Crystal record: La2Pt3AgSi4 (P-4m2)

The starting structure is a calculated one from the Alexandria database (agm004514384).

How was it computed?
Structure relaxed by r2SCAN in our DFT code. Relaxed separately: PBEsol (our DFT code), the machine-learned potential PET-OMat-S and the hybrid HSE06 (our DFT code).

Computing times, on virtual CPUs of a shared AMD EPYC server
Method | k-points | One run
r2SCAN (our DFT code) | 7×7×3 | 56 s on 1 CPU
r2SCAN (VASP) | 7×7×3 | not given
PBEsol (our DFT code) | 7×7×3 | 30 s on 1 CPU
r2SCAN+SOC (our DFT code) | 7×7×3 | 89 s on 1 CPU
HSE06 (our DFT code) | 7×7×3 | 75 s on 4 CPUs
PET-OMat-S | n/a | under 1 s on 1 CPU
One run is the wall time to compute the 10-atom cell from scratch, at fixed geometry with those k-points, plus any analysis of its bands, orbitals and charges, which differs between methods.

HSE06 tends to make a metal's bands too wide and its moments too large, so a GGA is often nearer to measurement. The density of states is a broadened average over interpolated bands, and can be 20% or more from the value at the Fermi level itself. The k-mesh alone can make changes of about 3% in the density of states, so its trend here is hardly resolved.

What does the calculation predict?
Formation energy (eV/atom): r2SCAN gives −1.026, PBEsol gives −1.020, PET-OMat-S gives −0.977, HSE06 gives −1.080
Bulk modulus (GPa): PBEsol gives 147, PET-OMat-S gives 129, HSE06 gives 143
Density of states within 0.4 eV of E_F (states/eV per atom): r2SCAN gives 0.41, PBEsol gives 0.44, HSE06 gives 0.35
Shear modulus (GPa): PBEsol gives 66, PET-OMat-S gives 53, HSE06 gives 70

What is known of its stability?
At 0 K, PBEsol finds no imaginary vibration at the zone centre.

Where are the atoms?
data_La2Pt3AgSi4
_symmetry_space_group_name_H-M 'P-4m2'
_symmetry_Int_Tables_number 115
_cell_length_a 4.314
_cell_length_b 4.314
_cell_length_c 10.002
_cell_angle_alpha 90
_cell_angle_beta 90
_cell_angle_gamma 90
loop_
_atom_site_label
_atom_site_fract_x
_atom_site_fract_y
_atom_site_fract_z
Si1 0.5 0.5 0.5
Si2 0 0 0.5
Si3 0.5 0 0.1377
Ag1 0.5 0.5 0
La1 0 0.5 0.2552
Pt1 0 0 0
Pt2 0.5 0 0.3838